Relaxed structures: Au4Si

A uniaxial stress strained Au4Si along [110]. Positive strain is tensile. The atoms and the rest of the lattice relaxed, so that the only stress is the imposed one.

Au4Si (I-42m), relaxed in optB88-vdW (VASP):
{"group": "I-42m", "cell": {"a": 5.764, "c": 5.583}, "sites": [["Au", "8i", 0.2043, 0.2043, 0.661], ["Si", "2a", 0, 0, 0]]}

Au4Si (I-42m), relaxed in SG4 (VASP):
{"group": "I-42m", "cell": {"a": 5.595, "c": 5.563}, "sites": [["Au", "8i", 0.2029, 0.2029, 0.6594], ["Si", "2a", 0, 0, 0]]}

Au4Si (I-42m), relaxed in LDA (SIESTA):
{"group": "I-42m", "cell": {"a": 5.554, "c": 5.587}, "sites": [["Au", "8i", 0.2028, 0.2028, 0.6569], ["Si", "2a", 0, 0, 0]]}

Au4Si (I-42m), -1.5% uniaxial strain along [110], relaxed in r2SCAN (our DFT code):
{"group": "Fmm2", "cell": {"a": 7.949, "b": 8.155, "c": 5.551}, "sites": [["Au", "8c", 0, 0.207, 0.3364], ["Au", "8d", 0.2014, 0, 0.6609], ["Si", "4a", 0, 0, 0.0053]]}

Au4Si (I-42m), -1.5% uniaxial strain along [110], relaxed in PBEsol (our DFT code):
{"group": "Fmm2", "cell": {"a": 7.83, "b": 8.049, "c": 5.551}, "sites": [["Au", "8c", 0, 0.2059, 0.3387], ["Au", "8d", 0.1999, 0, 0.6586], ["Si", "4a", 0, 0, 0.0054]]}

Au4Si (I-42m), -1.5% uniaxial strain along [110], relaxed in optB88-vdW (VASP):
{"group": "Fmm2", "cell": {"a": 8.024, "b": 8.248, "c": 5.595}, "sites": [["Au", "8c", 0, 0.207, 0.3377], ["Au", "8d", 0.201, 0, 0.6593], ["Si", "4a", 0, 0, 0.006]]}

Au4Si (I-42m), -1.5% uniaxial strain along [110], relaxed in r2SCAN+D3(BJ) (our DFT code):
{"group": "Fmm2", "cell": {"a": 7.859, "b": 8.071, "c": 5.557}, "sites": [["Au", "8c", 0, 0.2068, 0.3373], ["Au", "8d", 0.201, 0, 0.66], ["Si", "4a", 0, 0, 0.0053]]}

Au4Si (I-42m), -1.5% uniaxial strain along [110], relaxed in HSE06 (our DFT code):
{"group": "Fmm2", "cell": {"a": 7.949, "b": 8.13, "c": 5.563}, "sites": [["Au", "8c", 0, 0.2067, 0.3377], ["Au", "8d", 0.2018, 0, 0.66], ["Si", "4a", 0, 0, 0.0046]]}

Au4Si (I-42m), -3% uniaxial strain along [110], relaxed in r2SCAN (our DFT code):
{"group": "Fmm2", "cell": {"a": 7.828, "b": 8.227, "c": 5.569}, "sites": [["Au", "8c", 0, 0.2087, 0.3354], ["Au", "8d", 0.1989, 0, 0.66], ["Si", "4a", 0, 0, 0.0092]]}

Au4Si (I-42m), -3% uniaxial strain along [110], relaxed in PBEsol (our DFT code):
{"group": "Fmm2", "cell": {"a": 7.71, "b": 8.124, "c": 5.568}, "sites": [["Au", "8c", 0, 0.2078, 0.3376], ["Au", "8d", 0.1975, 0, 0.6579], ["Si", "4a", 0, 0, 0.009]]}

Au4Si (I-42m), -3% uniaxial strain along [110], relaxed in optB88-vdW (VASP):
{"group": "Fmm2", "cell": {"a": 7.901, "b": 8.314, "c": 5.617}, "sites": [["Au", "8c", 0, 0.2087, 0.3368], ["Au", "8d", 0.1987, 0, 0.6585], ["Si", "4a", 0, 0, 0.0095]]}

Au4Si (I-42m), -3% uniaxial strain along [110], relaxed in r2SCAN+D3(BJ) (our DFT code):
{"group": "Fmm2", "cell": {"a": 7.739, "b": 8.141, "c": 5.576}, "sites": [["Au", "8c", 0, 0.2085, 0.3364], ["Au", "8d", 0.1986, 0, 0.6592], ["Si", "4a", 0, 0, 0.0088]]}

Au4Si (I-42m), -3% uniaxial strain along [110], relaxed in HSE06 (our DFT code):
{"group": "Fmm2", "cell": {"a": 7.828, "b": 8.169, "c": 5.598}, "sites": [["Au", "8c", 0, 0.2078, 0.337], ["Au", "8d", 0.1995, 0, 0.6593], ["Si", "4a", 0, 0, 0.0075]]}

Au4Si (I-42m), -4.5% uniaxial strain along [110], relaxed in r2SCAN (our DFT code):
{"group": "Fmm2", "cell": {"a": 7.707, "b": 8.29, "c": 5.592}, "sites": [["Au", "8c", 0, 0.2101, 0.3345], ["Au", "8d", 0.1967, 0, 0.6594], ["Si", "4a", 0, 0, 0.0122]]}

Au4Si (I-42m), -4.5% uniaxial strain along [110], relaxed in PBEsol (our DFT code):
{"group": "Fmm2", "cell": {"a": 7.591, "b": 8.185, "c": 5.592}, "sites": [["Au", "8c", 0, 0.2092, 0.3367], ["Au", "8d", 0.1956, 0, 0.6574], ["Si", "4a", 0, 0, 0.0116]]}

Au4Si (I-42m), -4.5% uniaxial strain along [110], relaxed in optB88-vdW (VASP):
{"group": "Fmm2", "cell": {"a": 7.779, "b": 8.376, "c": 5.642}, "sites": [["Au", "8c", 0, 0.2101, 0.3359], ["Au", "8d", 0.1966, 0, 0.6578], ["Si", "4a", 0, 0, 0.0127]]}

Au4Si (I-42m), -4.5% uniaxial strain along [110], relaxed in SG4 (VASP):
{"group": "Fmm2", "cell": {"a": 7.555, "b": 8.14, "c": 5.614}, "sites": [["Au", "8c", 0, 0.209, 0.3373], ["Au", "8d", 0.1958, 0, 0.6574], ["Si", "4a", 0, 0, 0.0107]]}

Au4Si (I-42m), -4.5% uniaxial strain along [110], relaxed in r2SCAN+D3(BJ) (our DFT code):
{"group": "Fmm2", "cell": {"a": 7.619, "b": 8.2, "c": 5.601}, "sites": [["Au", "8c", 0, 0.2099, 0.3356], ["Au", "8d", 0.1966, 0, 0.6587], ["Si", "4a", 0, 0, 0.0114]]}

Au4Si (I-42m), -4.5% uniaxial strain along [110], relaxed in HSE06 (our DFT code):
{"group": "Fmm2", "cell": {"a": 7.707, "b": 8.184, "c": 5.65}, "sites": [["Au", "8c", 0, 0.208, 0.3365], ["Au", "8d", 0.1973, 0, 0.6588], ["Si", "4a", 0, 0, 0.0093]]}

Au4Si (I-42m), -4.5% uniaxial strain along [110], relaxed in LDA (SIESTA):
{"group": "Fmm2", "cell": {"a": 7.501, "b": 8.027, "c": 5.668}, "sites": [["Au", "8c", 0, 0.2078, 0.3404], ["Au", "8d", 0.1969, 0, 0.6553], ["Si", "4a", 0, 0, 0.0086]]}

Au4Si (I-42m), -4.5% uniaxial strain along [110], other dimensions held, relaxed in r2SCAN (our DFT code):
{"group": "Fmm2", "cell": {"a": 7.707, "b": 8.07, "c": 5.537}, "sites": [["Au", "8c", 0, 0.2082, 0.3375], ["Au", "8d", 0.199, 0, 0.6585], ["Si", "4a", 0, 0, 0.0081]]}

Au4Si (I-42m), -4.5% uniaxial strain along [110], other dimensions held, relaxed in PBEsol (our DFT code):
{"group": "Fmm2", "cell": {"a": 7.591, "b": 7.949, "c": 5.545}, "sites": [["Au", "8c", 0, 0.207, 0.3388], ["Au", "8d", 0.1982, 0, 0.6575], ["Si", "4a", 0, 0, 0.0074]]}

Au4Si (I-42m), -4.5% uniaxial strain along [110], other dimensions held, relaxed in optB88-vdW (VASP):
{"group": "Fmm2", "cell": {"a": 7.779, "b": 8.146, "c": 5.588}, "sites": [["Au", "8c", 0, 0.2084, 0.3385], ["Au", "8d", 0.1992, 0, 0.6574], ["Si", "4a", 0, 0, 0.0082]]}

Au4Si (I-42m), -4.5% uniaxial strain along [110], other dimensions held, relaxed in r2SCAN+D3(BJ) (our DFT code):
{"group": "Fmm2", "cell": {"a": 7.619, "b": 7.978, "c": 5.547}, "sites": [["Au", "8c", 0, 0.2077, 0.3379], ["Au", "8d", 0.1989, 0, 0.6583], ["Si", "4a", 0, 0, 0.0075]]}

Au4Si (I-42m), -4.5% uniaxial strain along [110], other dimensions held, relaxed in HSE06 (our DFT code):
{"group": "Fmm2", "cell": {"a": 7.707, "b": 8.07, "c": 5.538}, "sites": [["Au", "8c", 0, 0.2079, 0.3383], ["Au", "8d", 0.199, 0, 0.6578], ["Si", "4a", 0, 0, 0.0079]]}
